Relaxed structures from a DFT study of Br on C's site in C (Fd-3m)

They can include metastable forms and reference structures, such as a clean host or a free molecule. Learned potentials proposed many of the starting structures, and made any amorphous part.

A periodic cell (BrC279, charge -1, atomic moments summing to 1.3 μB), relaxed in r2SCAN:
280
Lattice="0 -7.1195 10.6792 -7.1195 -10.6792 0 10.6792 0 -7.1195" pbc="T T T"
Br 3.71 -10.235 -6.676
C 9.302 -1.415 -6.745
C 4.889 -7.543 -5.77
C 6.676 -5.777 -5.781
C 8.452 -4.007 -5.788
C 8.476 -0.428 -5.802
C 2.932 -9.043 -5.484
C 5.785 -6.662 -4.889
C 7.566 -4.891 -4.894
C 5.788 -3.109 -4.896
C 9.348 -3.113 -4.902
C 7.579 -1.326 -4.903
C 2.182 -10.164 -4.815
C 3.988 -8.357 -4.798
C 3.117 -11.102 -3.996
C 4.888 -9.328 -3.986
C 6.671 -7.56 -4.003
C 4.896 -5.767 -3.993
C 6.679 -3.996 -4.005
C 4.898 -2.222 -4.005
C 8.462 -2.216 -4.011
C 6.679 -0.44 -4.004
C 1.292 -9.322 -3.946
C 3.117 -7.487 -3.929
C 2.228 -12.005 -3.115
C 0.423 -10.224 -3.086
C 4.003 -10.222 -3.104
C 2.213 -8.425 -3.075
C 5.782 -8.448 -3.107
C 0.442 -6.668 -3.107
C 7.562 -6.673 -3.115
C 4.001 -6.628 -3.071
C 2.225 -4.885 -3.104
C 5.788 -4.883 -3.112
C 4.008 -3.11 -3.113
C 7.57 -3.108 -3.118
C 5.789 -1.333 -3.116
C 3.114 -12.904 -2.223
C -2.223 -11.123 -2.226
C 1.331 -11.119 -2.218
C 4.892 -11.119 -2.222
C -0.46 -9.341 -2.207
C 3.109 -9.331 -2.21
C 1.328 -7.55 -2.202
C 4.889 -7.551 -2.215
C -0.448 -5.786 -2.225
C 3.118 -5.759 -2.196
C 6.673 -5.78 -2.225
C 1.335 -4.009 -2.23
C 4.898 -3.997 -2.219
C 8.456 -4.002 -2.228
C 3.116 -2.224 -2.225
C 6.68 -2.221 -2.226
C 2.224 -13.794 -1.335
C 0.446 -12.013 -1.33
C 4.003 -12.008 -1.339
C -1.342 -10.232 -1.326
C 2.221 -10.229 -1.328
C 5.781 -10.233 -1.335
C -3.109 -8.45 -1.337
C 7.558 -8.457 -1.343
C 0.437 -8.448 -1.321
C 4 -8.447 -1.327
C -1.336 -6.673 -1.333
C 2.222 -6.662 -1.317
C 5.78 -6.672 -1.336
C 0.445 -4.899 -1.337
C 4.007 -4.881 -1.319
C 7.567 -4.893 -1.338
C 2.228 -3.119 -1.334
C 5.791 -3.111 -1.333
C 4.004 -1.333 -1.333
C 4.89 -12.897 -0.455
C 6.661 -7.565 -0.459
C 8.452 -5.788 -0.452
C -0.446 -4.014 -0.454
C 1.333 -2.242 -0.457
C 3.114 -14.685 -0.448
C 1.335 -12.905 -0.442
C -4.007 -11.121 -0.442
C -0.447 -11.124 -0.441
C 3.111 -11.122 -0.444
C -2.229 -9.343 -0.44
C 1.331 -9.341 -0.438
C 4.889 -9.343 -0.445
C -0.45 -7.562 -0.438
C 3.113 -7.558 -0.436
C -3.982 -7.534 -0.439
C -2.22 -5.778 -0.444
C 1.333 -5.78 -0.436
C 4.898 -5.782 -0.439
C 3.121 -4.002 -0.436
C 6.679 -4.006 -0.444
C 4.899 -2.225 -0.443
C 0.45 -13.798 0.448
C 4.004 -13.779 0.428
C -1.333 -12.016 0.448
C 2.223 -12.013 0.447
C 5.78 -12.014 0.44
C -3.119 -10.234 0.448
C 0.443 -10.233 0.448
C 4 -10.234 0.445
C -1.339 -8.452 0.45
C 2.223 -8.452 0.45
C 5.777 -8.458 0.439
C -4.87 -8.423 0.433
C -3.102 -6.657 0.445
C 7.545 -6.685 0.417
C -1.332 -4.893 0.442
C 5.795 -4.9 0.45
C 9.348 -4.904 0.444
C 0.447 -3.124 0.437
C 0.443 -6.673 0.451
C 4.006 -6.673 0.45
C 2.227 -4.894 0.451
C 4.024 -3.128 0.452
C 2.253 -1.365 0.459
C 1.342 -14.692 1.34
C -3.978 -12.933 1.332
C -0.442 -12.907 1.337
C 3.112 -12.903 1.334
C -2.223 -11.125 1.337
C 1.333 -11.122 1.335
C 4.888 -11.126 1.332
C 6.662 -9.354 1.324
C -4.01 -9.346 1.334
C -0.448 -9.343 1.337
C 3.113 -9.343 1.336
C -2.226 -7.56 1.337
C 1.333 -7.563 1.338
C 4.895 -7.566 1.335
C 8.413 -7.587 1.277
C -0.446 -5.784 1.337
C 3.117 -5.785 1.339
C 6.682 -5.793 1.334
C 10.238 -5.808 1.325
C 1.336 -4.01 1.337
C 4.907 -4.015 1.336
C -0.441 -2.233 1.314
C -5.582 -11.319 1.53
C 9.303 -6.747 2.144
C 4.024 -15.545 2.193
C -1.329 -13.801 2.226
C 2.227 -13.796 2.232
C -3.105 -12.02 2.23
C 0.445 -12.013 2.224
C 4 -12.014 2.224
C -1.336 -10.234 2.226
C 2.224 -10.233 2.224
C 5.776 -10.241 2.22
C -3.12 -8.453 2.225
C 0.444 -8.454 2.226
C 4.005 -8.455 2.224
C 7.545 -8.475 2.204
C -1.336 -6.674 2.226
C 2.226 -6.675 2.226
C 5.789 -6.68 2.224
C 0.445 -4.897 2.226
C 4.011 -4.9 2.228
C 7.58 -4.906 2.232
C 2.229 -3.129 2.231
C -6.655 -12.044 2.255
C -4.87 -10.246 2.256
C 1.358 -16.483 3.131
C -0.44 -14.687 3.116
C 3.117 -14.677 3.136
C -5.79 -12.935 3.146
C -2.221 -12.908 3.114
C 1.331 -12.9 3.116
C 4.889 -12.901 3.117
C -3.982 -11.119 3.143
C -0.447 -11.124 3.112
C 3.113 -11.122 3.114
C 6.66 -11.138 3.112
C 8.411 -9.402 3.092
C -2.226 -9.343 3.116
C 1.334 -9.344 3.113
C 4.894 -9.346 3.112
C -0.446 -7.564 3.114
C 3.116 -7.565 3.114
C 6.679 -7.57 3.109
C -2.227 -5.784 3.115
C 1.335 -5.787 3.115
C 4.9 -5.789 3.115
C -0.445 -4.007 3.115
C 3.117 -4.013 3.116
C -1.33 -15.577 4.004
C -3.114 -13.797 4.004
C 0.424 -13.772 4.009
C 4.002 -13.784 4.015
C -4.893 -12.018 4.017
C -1.34 -12.012 4.003
C 2.223 -12.01 4.005
C 5.777 -12.017 4.004
C 7.542 -10.26 3.995
C -3.105 -10.234 4.018
C 0.444 -10.235 4
C 4.006 -10.233 4.003
C -1.336 -8.455 4
C 2.226 -8.455 4.001
C 5.788 -8.456 4
C 0.445 -6.677 4.003
C 4.009 -6.678 4.003
C 7.575 -6.676 4.003
C -1.335 -4.895 4.002
C 2.226 -4.901 4.007
C 0.446 -3.132 4.021
C 2.183 -15.496 4.074
C -0.439 -16.461 4.895
C -2.225 -14.687 4.892
C 1.293 -14.629 4.915
C -4.005 -12.907 4.897
C -0.459 -12.898 4.887
C 3.111 -12.889 4.905
C -2.224 -11.125 4.895
C 1.334 -11.123 4.89
C 4.895 -11.12 4.895
C -4.007 -9.342 4.896
C -0.446 -9.349 4.886
C 3.117 -9.345 4.89
C 6.678 -9.344 4.89
C -2.228 -7.566 4.889
C 1.336 -7.567 4.89
C 4.9 -7.566 4.891
C -0.446 -5.787 4.892
C 3.118 -5.789 4.892
C 1.333 -4.016 4.902
C -3.112 -15.576 5.78
C 0.427 -15.556 5.803
C -4.895 -13.797 5.783
C -1.343 -13.793 5.783
C 2.215 -13.756 5.811
C -3.117 -12.018 5.784
C 0.439 -12.019 5.774
C 4.005 -12.003 5.791
C -1.336 -10.246 5.773
C 2.228 -10.234 5.778
C 0.445 -8.462 5.774
C 4.009 -8.456 5.779
C -1.337 -6.679 5.777
C 2.228 -6.679 5.779
C 5.793 -6.673 5.78
C 0.445 -4.903 5.786
C -2.216 -16.465 6.666
C -4.006 -14.687 6.669
C -0.456 -14.676 6.683
C -2.232 -12.911 6.671
C 1.33 -12.887 6.685
C -4.01 -11.127 6.67
C -0.446 -11.147 6.651
C 3.115 -11.117 6.679
C -2.231 -9.357 6.653
C 1.336 -9.354 6.66
C -0.448 -7.577 6.658
C 3.121 -7.568 6.666
C 1.335 -5.793 6.668
C -3.099 -17.354 7.546
C 0.443 -10.275 7.522
C -1.345 -8.484 7.525
C -4.893 -15.574 7.551
C -1.34 -15.571 7.569
C -3.12 -13.798 7.564
C -1.341 -12.027 7.553
C -3.12 -10.243 7.554
C 2.228 -8.459 7.553
C 0.445 -6.689 7.552
C -3.98 -16.47 8.424
C -5.792 -14.655 8.422
C -2.233 -11.144 8.44
C -0.442 -9.419 8.379
C 1.332 -7.58 8.434
C -2.226 -14.683 8.456
C -4.011 -12.904 8.451
C 0.43 -8.55 9.248
C -4.868 -17.342 9.313
C -4.897 -13.783 9.34
C -3.121 -12.021 9.338
C -1.346 -10.272 9.315
C -0.628 -7.866 9.933
C -5.583 -16.269 10.04

A periodic cell (BrC279, charge -2, atomic moments summing to 0.6 μB), relaxed in r2SCAN:
280
Lattice="0 -7.1195 10.6792 -7.1195 -10.6792 0 10.6792 0 -7.1195" pbc="T T T"
Br 3.677 -10.267 -6.656
C 9.292 -1.419 -6.746
C 4.889 -7.546 -5.771
C 6.677 -5.776 -5.782
C 8.451 -4.007 -5.787
C 8.466 -0.431 -5.8
C 2.923 -9.045 -5.486
C 5.784 -6.664 -4.892
C 7.565 -4.891 -4.893
C 5.785 -3.112 -4.895
C 9.347 -3.113 -4.902
C 7.571 -1.33 -4.901
C 2.175 -10.163 -4.814
C 3.986 -8.36 -4.806
C 3.115 -11.1 -3.999
C 4.886 -9.327 -3.989
C 6.671 -7.56 -4.005
C 4.896 -5.768 -3.993
C 6.678 -3.997 -4.004
C 4.896 -2.223 -4.004
C 8.459 -2.217 -4.01
C 6.676 -0.442 -4.002
C 1.284 -9.322 -3.943
C 3.115 -7.49 -3.933
C 2.226 -12.005 -3.115
C 0.419 -10.224 -3.083
C 4.001 -10.221 -3.107
C 2.21 -8.425 -3.075
C 5.781 -8.448 -3.109
C 0.44 -6.667 -3.107
C 7.562 -6.673 -3.116
C 4 -6.63 -3.073
C 2.224 -4.885 -3.104
C 5.787 -4.885 -3.111
C 4.006 -3.11 -3.111
C 7.57 -3.109 -3.117
C 5.788 -1.333 -3.114
C 3.113 -12.902 -2.224
C -2.222 -11.122 -2.227
C 1.329 -11.12 -2.217
C 4.89 -11.117 -2.224
C -0.461 -9.341 -2.206
C 3.107 -9.332 -2.212
C 4.889 -7.551 -2.216
C 1.327 -7.549 -2.202
C -0.448 -5.785 -2.225
C 3.117 -5.759 -2.198
C 6.673 -5.781 -2.226
C 1.335 -4.008 -2.229
C 4.897 -3.997 -2.219
C 8.456 -4.003 -2.227
C 3.116 -2.222 -2.223
C 6.679 -2.223 -2.224
C 2.225 -13.795 -1.334
C 0.446 -12.014 -1.33
C 4.003 -12.007 -1.34
C -1.343 -10.23 -1.324
C 2.22 -10.229 -1.329
C 5.78 -10.232 -1.337
C 7.557 -8.457 -1.344
C -3.105 -8.448 -1.337
C 0.437 -8.447 -1.321
C 3.999 -8.447 -1.329
C -1.335 -6.67 -1.333
C 2.222 -6.66 -1.318
C 5.779 -6.672 -1.336
C 0.445 -4.896 -1.336
C 4.006 -4.882 -1.321
C 7.567 -4.894 -1.337
C 2.227 -3.117 -1.333
C 5.791 -3.112 -1.332
C 4.004 -1.33 -1.332
C 4.888 -12.896 -0.456
C 6.66 -7.565 -0.459
C 8.453 -5.789 -0.45
C -0.445 -4.012 -0.453
C 1.331 -2.24 -0.455
C 3.115 -14.686 -0.446
C 1.335 -12.906 -0.441
C -4.005 -11.117 -0.442
C -0.447 -11.123 -0.441
C 3.11 -11.122 -0.445
C -2.226 -9.34 -0.44
C 1.33 -9.34 -0.438
C 4.887 -9.343 -0.447
C -0.449 -7.559 -0.437
C 3.112 -7.558 -0.438
C -3.977 -7.53 -0.434
C -2.217 -5.773 -0.442
C 1.334 -5.779 -0.436
C 4.896 -5.782 -0.44
C 3.12 -4.002 -0.438
C 6.68 -4.006 -0.443
C 4.9 -2.225 -0.443
C 0.45 -13.799 0.449
C 4.004 -13.776 0.425
C -1.333 -12.015 0.448
C 2.222 -12.014 0.447
C 5.779 -12.013 0.44
C -3.117 -10.231 0.448
C 0.442 -10.232 0.448
C 3.999 -10.235 0.444
C -1.338 -8.45 0.449
C 2.222 -8.451 0.449
C 5.775 -8.459 0.438
C -4.865 -8.424 0.421
C 4.005 -6.673 0.449
C 7.543 -6.686 0.417
C -3.094 -6.648 0.446
C -1.33 -4.89 0.442
C 5.793 -4.901 0.449
C 9.351 -4.906 0.449
C 0.446 -3.122 0.437
C 0.444 -6.671 0.451
C 2.226 -4.892 0.451
C 4.024 -3.129 0.45
C 2.257 -1.359 0.457
C 1.343 -14.693 1.341
C -3.977 -12.932 1.332
C -0.441 -12.908 1.336
C 3.112 -12.905 1.334
C -2.223 -11.124 1.337
C 1.332 -11.123 1.335
C 4.886 -11.128 1.332
C 6.658 -9.355 1.324
C -4.007 -9.342 1.332
C -0.447 -9.342 1.337
C 3.112 -9.344 1.335
C -2.223 -7.557 1.337
C 1.333 -7.562 1.339
C 4.894 -7.566 1.334
C 8.408 -7.589 1.277
C -0.445 -5.782 1.337
C 3.117 -5.784 1.338
C 6.68 -5.793 1.333
C 10.239 -5.811 1.333
C 1.336 -4.007 1.337
C 4.906 -4.014 1.335
C -0.444 -2.23 1.313
C -5.578 -11.304 1.516
C 9.301 -6.748 2.144
C 4.041 -15.553 2.203
C -1.329 -13.8 2.225
C 2.229 -13.801 2.233
C -6.655 -12.038 2.249
C -3.104 -12.018 2.23
C 0.445 -12.013 2.224
C 4 -12.016 2.224
C -1.336 -10.233 2.226
C 2.223 -10.234 2.224
C 5.774 -10.244 2.219
C -3.118 -8.452 2.223
C 0.444 -8.453 2.226
C 4.004 -8.456 2.224
C 7.54 -8.478 2.204
C -1.334 -6.673 2.227
C 2.226 -6.674 2.227
C 5.788 -6.68 2.224
C 0.446 -4.894 2.226
C 4.01 -4.9 2.227
C 7.578 -4.906 2.231
C 2.23 -3.126 2.231
C -4.865 -10.242 2.251
C 1.352 -16.486 3.132
C -0.441 -14.687 3.116
C 3.119 -14.684 3.139
C -5.788 -12.932 3.143
C -2.22 -12.907 3.115
C 1.331 -12.902 3.115
C 4.889 -12.902 3.117
C -3.982 -11.117 3.143
C -0.447 -11.123 3.113
C 3.112 -11.124 3.114
C 6.656 -11.142 3.113
C 8.402 -9.409 3.092
C -2.226 -9.341 3.116
C 1.334 -9.344 3.113
C 4.892 -9.347 3.112
C -0.444 -7.563 3.115
C 3.116 -7.566 3.114
C 6.675 -7.572 3.11
C -2.227 -5.784 3.116
C 1.335 -5.786 3.116
C 4.899 -5.789 3.114
C -0.446 -4.006 3.115
C 3.117 -4.011 3.116
C -1.331 -15.576 4.003
C -3.114 -13.796 4.003
C 0.422 -13.772 4.009
C 4.002 -13.788 4.015
C -4.893 -12.016 4.015
C -1.34 -12.011 4.004
C 2.222 -12.011 4.005
C 5.775 -12.02 4.003
C 7.537 -10.265 3.995
C -3.104 -10.233 4.019
C 0.444 -10.235 4.001
C 4.004 -10.236 4.002
C -1.335 -8.454 4.002
C 2.226 -8.456 4.002
C 5.786 -8.459 4.001
C 0.446 -6.676 4.005
C 4.008 -6.678 4.003
C 7.569 -6.678 4.003
C -1.335 -4.896 4.003
C 2.226 -4.9 4.007
C 0.446 -3.13 4.02
C 2.184 -15.497 4.072
C -0.441 -16.463 4.894
C -2.225 -14.686 4.891
C 1.291 -14.63 4.913
C -4.006 -12.906 4.896
C -0.46 -12.897 4.888
C 3.111 -12.891 4.904
C -2.224 -11.124 4.896
C 1.333 -11.124 4.89
C 4.893 -11.123 4.896
C -4.008 -9.34 4.895
C -0.446 -9.348 4.888
C 3.117 -9.346 4.89
C 6.673 -9.348 4.891
C -2.228 -7.565 4.89
C 1.336 -7.567 4.891
C 4.899 -7.567 4.891
C -0.446 -5.787 4.894
C 3.117 -5.789 4.893
C 1.332 -4.015 4.903
C -3.112 -15.576 5.78
C 0.423 -15.556 5.803
C -4.896 -13.796 5.783
C -1.345 -13.792 5.783
C 2.213 -13.757 5.81
C -3.118 -12.016 5.784
C 0.437 -12.018 5.775
C 4.004 -12.005 5.791
C -1.336 -10.245 5.774
C 2.227 -10.235 5.779
C 0.445 -8.461 5.777
C 4.008 -8.456 5.78
C -1.337 -6.679 5.779
C 2.227 -6.679 5.781
C 5.793 -6.672 5.779
C 0.446 -4.903 5.788
C -2.214 -16.466 6.663
C -4.006 -14.687 6.669
C -0.458 -14.676 6.682
C -2.232 -12.91 6.671
C 1.328 -12.887 6.684
C -4.011 -11.125 6.67
C -0.446 -11.145 6.652
C 3.115 -11.118 6.679
C -2.233 -9.357 6.653
C 1.336 -9.353 6.662
C -0.448 -7.576 6.661
C 3.122 -7.568 6.667
C 1.336 -5.792 6.67
C -3.091 -17.354 7.541
C 0.442 -10.275 7.524
C -1.347 -8.484 7.526
C -4.892 -15.575 7.552
C -1.34 -15.57 7.569
C -3.12 -13.797 7.563
C -1.34 -12.027 7.553
C -3.122 -10.243 7.554
C 2.227 -8.456 7.558
C 0.446 -6.688 7.557
C -3.978 -16.473 8.424
C -5.791 -14.661 8.428
C -2.234 -11.144 8.44
C -0.444 -9.416 8.382
C 1.331 -7.578 8.439
C -2.225 -14.682 8.456
C -4.011 -12.904 8.451
C -4.864 -17.326 9.318
C -4.895 -13.784 9.342
C -3.121 -12.021 9.338
C -1.349 -10.274 9.316
C 0.427 -8.545 9.252
C -0.645 -7.871 9.932
C -5.541 -16.242 10.02

A periodic cell (BrC279, atomic moments summing to 0.7 μB), relaxed in r2SCAN:
280
Lattice="0 -7.1195 10.6792 -7.1195 -10.6792 0 10.6792 0 -7.1195" pbc="T T T"
C 9.298 -1.421 -6.743
Br 3.744 -10.293 -6.618
C 4.892 -7.539 -5.766
C 6.676 -5.776 -5.781
C 8.45 -4.009 -5.787
C 8.469 -0.433 -5.797
C 2.947 -9.047 -5.473
C 5.787 -6.659 -4.887
C 7.565 -4.892 -4.892
C 5.787 -3.11 -4.895
C 9.343 -3.117 -4.9
C 7.575 -1.329 -4.9
C 2.178 -10.166 -4.808
C 3.993 -8.348 -4.79
C 3.111 -11.104 -3.985
C 4.888 -9.319 -3.976
C 6.672 -7.558 -4.001
C 4.896 -5.766 -3.991
C 6.678 -3.997 -4.003
C 4.897 -2.223 -4.005
C 8.459 -2.218 -4.008
C 6.677 -0.441 -4.002
C 1.29 -9.323 -3.942
C 3.118 -7.485 -3.923
C 2.223 -12.008 -3.109
C 0.421 -10.226 -3.084
C 4.002 -10.22 -3.098
C 2.212 -8.424 -3.072
C 5.784 -8.443 -3.101
C 0.441 -6.669 -3.108
C 7.563 -6.672 -3.113
C 4.003 -6.626 -3.068
C 2.225 -4.887 -3.106
C 5.789 -4.883 -3.11
C 4.008 -3.111 -3.114
C 7.568 -3.109 -3.115
C 5.788 -1.334 -3.115
C 3.112 -12.903 -2.221
C -2.222 -11.122 -2.227
C 1.329 -11.119 -2.214
C 4.891 -11.118 -2.221
C -0.46 -9.341 -2.207
C 3.107 -9.33 -2.207
C 1.327 -7.55 -2.2
C 4.89 -7.549 -2.209
C -0.449 -5.787 -2.226
C 3.117 -5.758 -2.195
C 6.674 -5.78 -2.223
C 1.333 -4.012 -2.233
C 4.898 -3.997 -2.219
C 8.455 -4.002 -2.225
C 3.116 -2.225 -2.228
C 6.678 -2.221 -2.223
C 2.224 -13.795 -1.333
C 0.445 -12.014 -1.328
C 4.002 -12.009 -1.336
C -1.342 -10.232 -1.326
C 2.22 -10.23 -1.325
C 5.78 -10.232 -1.333
C 7.559 -8.457 -1.342
C -3.108 -8.449 -1.339
C 0.437 -8.449 -1.321
C 4.001 -8.447 -1.324
C -1.336 -6.673 -1.334
C 2.222 -6.662 -1.317
C 5.782 -6.67 -1.331
C 0.444 -4.9 -1.338
C 4.008 -4.88 -1.318
C 7.567 -4.893 -1.335
C 2.229 -3.123 -1.339
C 5.789 -3.111 -1.331
C 4.005 -1.334 -1.337
C 4.891 -12.898 -0.454
C 6.664 -7.566 -0.454
C -0.449 -4.016 -0.456
C 1.331 -2.25 -0.466
C 3.115 -14.686 -0.447
C 1.335 -12.906 -0.44
C -4.003 -11.118 -0.449
C -0.447 -11.123 -0.44
C 3.111 -11.122 -0.442
C -2.229 -9.341 -0.442
C 1.33 -9.34 -0.436
C 4.889 -9.343 -0.443
C -0.45 -7.561 -0.438
C 3.113 -7.558 -0.435
C -3.981 -7.532 -0.44
C -2.221 -5.779 -0.445
C 1.333 -5.781 -0.436
C 4.898 -5.781 -0.436
C 8.454 -5.789 -0.449
C 3.118 -4.001 -0.438
C 6.679 -4.005 -0.441
C 4.897 -2.222 -0.443
C 4.004 -13.782 0.431
C -1.334 -12.015 0.448
C 2.223 -12.014 0.448
C 5.78 -12.014 0.441
C -3.117 -10.232 0.446
C 0.442 -10.233 0.449
C 4 -10.234 0.446
C -1.338 -8.452 0.45
C 5.778 -8.457 0.441
C -4.869 -8.419 0.436
C -3.103 -6.657 0.445
C 7.55 -6.684 0.424
C -1.334 -4.895 0.443
C 9.35 -4.904 0.446
C 0.445 -3.129 0.435
C 4.014 -3.119 0.449
C 2.241 -1.356 0.436
C 0.45 -13.798 0.45
C 2.223 -8.452 0.451
C 0.442 -6.673 0.451
C 4.006 -6.672 0.452
C 2.226 -4.894 0.451
C 5.792 -4.896 0.451
C 1.344 -14.693 1.342
C -3.993 -12.92 1.335
C -0.443 -12.907 1.338
C 3.113 -12.904 1.336
C -2.226 -11.124 1.336
C 1.333 -11.123 1.336
C 4.888 -11.126 1.333
C 6.662 -9.354 1.325
C -4.006 -9.339 1.331
C -0.448 -9.343 1.337
C 3.113 -9.344 1.337
C -2.226 -7.559 1.336
C 1.333 -7.563 1.339
C 4.895 -7.566 1.336
C 8.421 -7.588 1.288
C -0.447 -5.785 1.337
C 3.115 -5.784 1.339
C 6.682 -5.791 1.338
C 10.245 -5.808 1.327
C 1.334 -4.009 1.336
C 4.901 -4.009 1.338
C -0.447 -2.241 1.316
C -5.678 -11.232 1.445
C 4.026 -15.549 2.197
C -1.33 -13.8 2.226
C 2.229 -13.798 2.232
C -3.113 -12.016 2.227
C 0.446 -12.014 2.225
C 4.001 -12.014 2.225
C -4.881 -10.224 2.248
C -1.337 -10.233 2.225
C 2.224 -10.234 2.225
C 5.776 -10.241 2.22
C 0.443 -8.454 2.226
C 4.005 -8.455 2.225
C 7.547 -8.475 2.208
C -3.118 -8.45 2.226
C -1.336 -6.674 2.227
C 2.225 -6.675 2.227
C 5.789 -6.679 2.226
C 9.319 -6.742 2.156
C 0.443 -4.897 2.226
C 4.008 -4.898 2.227
C 7.585 -4.907 2.234
C 2.225 -3.124 2.229
C -6.673 -12.046 2.258
C 1.361 -16.488 3.137
C -0.438 -14.689 3.118
C 3.124 -14.679 3.136
C -5.789 -12.928 3.139
C -2.224 -12.907 3.114
C 1.333 -12.903 3.117
C 4.89 -12.901 3.117
C -3.997 -11.122 3.131
C -0.448 -11.125 3.112
C 3.114 -11.123 3.114
C 6.659 -11.139 3.112
C 8.409 -9.405 3.093
C -2.228 -9.343 3.113
C 1.334 -9.345 3.113
C 4.894 -9.346 3.112
C -0.446 -7.564 3.115
C 3.116 -7.565 3.114
C 6.677 -7.571 3.111
C -2.226 -5.783 3.116
C 1.334 -5.786 3.115
C 4.899 -5.788 3.115
C -0.447 -4.008 3.115
C 3.115 -4.01 3.115
C -1.331 -15.577 4.004
C -3.116 -13.796 4.002
C 0.429 -13.779 4.009
C 4.005 -13.783 4.016
C -4.897 -12.016 4.013
C -1.341 -12.013 4.001
C 2.224 -12.011 4.005
C 5.778 -12.017 4.005
C 7.541 -10.262 3.996
C -3.115 -10.232 4.01
C 0.443 -10.236 3.999
C 4.005 -10.234 4.003
C -1.338 -8.455 4.001
C 2.226 -8.456 4.001
C 5.787 -8.457 4.002
C 0.444 -6.676 4.003
C 4.008 -6.677 4.003
C 7.573 -6.679 4.006
C -1.336 -4.895 4.004
C 2.225 -4.899 4.005
C 0.442 -3.127 4.016
C 2.2 -15.509 4.069
C -0.44 -16.463 4.897
C -2.226 -14.686 4.89
C 1.301 -14.64 4.916
C -4.007 -12.906 4.895
C -0.457 -12.902 4.887
C 3.112 -12.89 4.906
C -2.229 -11.126 4.89
C 1.333 -11.125 4.889
C 4.895 -11.121 4.896
C -4.009 -9.34 4.897
C -0.447 -9.349 4.885
C 3.117 -9.345 4.889
C 6.676 -9.345 4.891
C -2.228 -7.565 4.891
C 1.335 -7.568 4.889
C 4.899 -7.566 4.891
C -0.446 -5.787 4.892
C 3.117 -5.788 4.891
C 1.333 -4.013 4.899
C -3.112 -15.576 5.778
C 0.428 -15.56 5.803
C -4.897 -13.795 5.782
C -1.343 -13.795 5.782
C 2.217 -13.76 5.812
C -3.119 -12.017 5.782
C 0.439 -12.021 5.772
C 4.006 -12.004 5.791
C -1.339 -10.245 5.77
C 2.227 -10.236 5.777
C 0.445 -8.462 5.773
C 4.009 -8.456 5.778
C -1.336 -6.679 5.779
C 2.227 -6.679 5.777
C 5.791 -6.674 5.78
C 0.445 -4.901 5.784
C -0.448 -11.148 6.647
C -2.217 -16.465 6.665
C -4.005 -14.686 6.667
C -0.455 -14.677 6.682
C -2.232 -12.911 6.669
C 1.329 -12.889 6.683
C -4.011 -11.126 6.67
C 3.115 -11.118 6.678
C -2.232 -9.357 6.654
C 1.336 -9.356 6.657
C -0.448 -7.577 6.658
C 3.121 -7.568 6.663
C 1.337 -5.791 6.666
C -3.099 -17.354 7.545
C -4.891 -15.574 7.549
C 0.442 -10.278 7.517
C -1.343 -8.484 7.527
C 2.229 -8.46 7.549
C 0.448 -6.688 7.55
C -1.34 -15.571 7.568
C -3.12 -13.797 7.562
C -1.341 -12.028 7.552
C -3.121 -10.243 7.554
C -3.978 -16.469 8.421
C -5.788 -14.659 8.425
C -4.01 -12.904 8.45
C -2.233 -11.145 8.439
C -0.442 -9.424 8.375
C 1.334 -7.582 8.428
C -2.226 -14.682 8.454
C 0.434 -8.558 9.238
C -4.866 -17.344 9.308
C -4.895 -13.784 9.34
C -3.121 -12.022 9.338
C -1.347 -10.274 9.314
C -0.613 -7.876 9.936
C -5.584 -16.28 10.05
